Relaxed structures: AuCuPd

Shear strain was applied to AuCuPd between [100] and [010]. The strain is the decrease of the right angle between them, in hundredths of a radian. Indices refer to the conventional cell of the ordered crystal (P2/m). Only the atoms relaxed in the strained cells.

AuCuPd (P2/m), relaxed in PBEsol:
{"group": "P2/m", "cell": {"a": 4.561, "b": 2.899, "c": 6.613, "beta": 97.11}, "sites": [["Au", "1a", 0, 0, 0], ["Au", "1e", 0.5, 0.5, 0], ["Cu", "2m", 0.3085, 0, 0.6693], ["Pd", "2n", 0.2012, 0.5, 0.3527]]}

AuCuPd (P2/m), +1.2% shear strain between [100] and [010], relaxed in PBEsol:
{"group": "P-1", "cell": {"a": 2.899, "b": 4.561, "c": 6.613, "alpha": 82.89, "beta": 89.92, "gamma": 89.31}, "sites": [["Au", "1a", 0, 0, 0], ["Au", "1e", 0.5, 0.5, 0], ["Cu", "2i", 0.0006, 0.3085, 0.3307], ["Pd", "2i", 0.4997, 0.7988, 0.3527]]}

AuCuPd (P2/m), +2.4% shear strain between [100] and [010], relaxed in PBEsol:
{"group": "P-1", "cell": {"a": 2.899, "b": 4.562, "c": 6.613, "alpha": 82.88, "beta": 89.83, "gamma": 88.62}, "sites": [["Au", "1a", 0, 0, 0], ["Au", "1e", 0.5, 0.5, 0], ["Cu", "2i", 0.0012, 0.3084, 0.3306], ["Pd", "2i", 0.4994, 0.7987, 0.3528]]}

AuCuPd (P2/m), +3.6% shear strain between [100] and [010], relaxed in PBEsol:
{"group": "P-1", "cell": {"a": 2.9, "b": 4.562, "c": 6.613, "alpha": 82.88, "beta": 89.75, "gamma": 87.94}, "sites": [["Au", "1a", 0, 0, 0], ["Au", "1e", 0.5, 0.5, 0], ["Cu", "2i", 0.0018, 0.3084, 0.3305], ["Pd", "2i", 0.4991, 0.7986, 0.3528]]}
